Relaxed structures: CuGaSSe

The amount of As in CuGaSSe was varied, by putting it in place of one S atom in cells of 36 and 16 atoms. In each cell the atoms and the lattice relaxed.

As substituting for S in CuGaSSe (P3m1), 11.1% As, relaxed in PBEsol (GPAW):
{"group": "R3m", "cell": {"a": 11.56, "c": 19.112}, "sites": [["As", "3a", 0, 0, 0.0005], ["Cu", "3a", 0, 0, 0.1228], ["Cu", "3a", 0, 0, 0.4434], ["Cu", "3a", 0, 0, 0.7779], ["Cu", "18c", 0.0001, 0.3332, 0.1095], ["Ga", "9b", 0.2155, 0.1077, 0.9397], ["Ga", "9b", 0.2209, 0.4419, 0.9419], ["Ga", "9b", 0.2219, 0.4438, 0.2732], ["S", "3a", 0, 0, 0.3246], ["S", "3a", 0, 0, 0.6579], ["S", "18c", 0.0022, 0.3354, 0.3242], ["Se", "9b", 0.2206, 0.4412, 0.8186], ["Se", "9b", 0.2213, 0.4427, 0.4823], ["Se", "9b", 0.2221, 0.4442, 0.1495]]}

As substituting for S in CuGaSSe (P3m1), 25% As, relaxed in PBEsol (GPAW):
16
Lattice="-1.9244 3.3291 -6.4211 1.9209 -3.3311 -6.4211 -7.6926 -0.0012 -0.0022" pbc="T T T"
As -5.793 1.096 -10.696
S -1.912 1.08 -10.494
Ga -3.91 0.048 -9.566
Ga -7.634 0.033 -9.509
Se -3.833 0.025 -7.181
Se -0.013 -0.008 -7.114
Cu -3.858 -2.227 -6.618
Cu 0.01 -2.229 -6.358
Cu -5.768 1.11 -6.374
Cu -1.925 1.123 -6.358
S -5.757 1.116 -4.066
S -1.942 1.135 -4.073
Ga -0.015 -0.009 -3.175
Ga -3.835 -0.079 -3.145
Se -3.815 -0.001 -0.76
Se -0.027 -0.016 -0.798
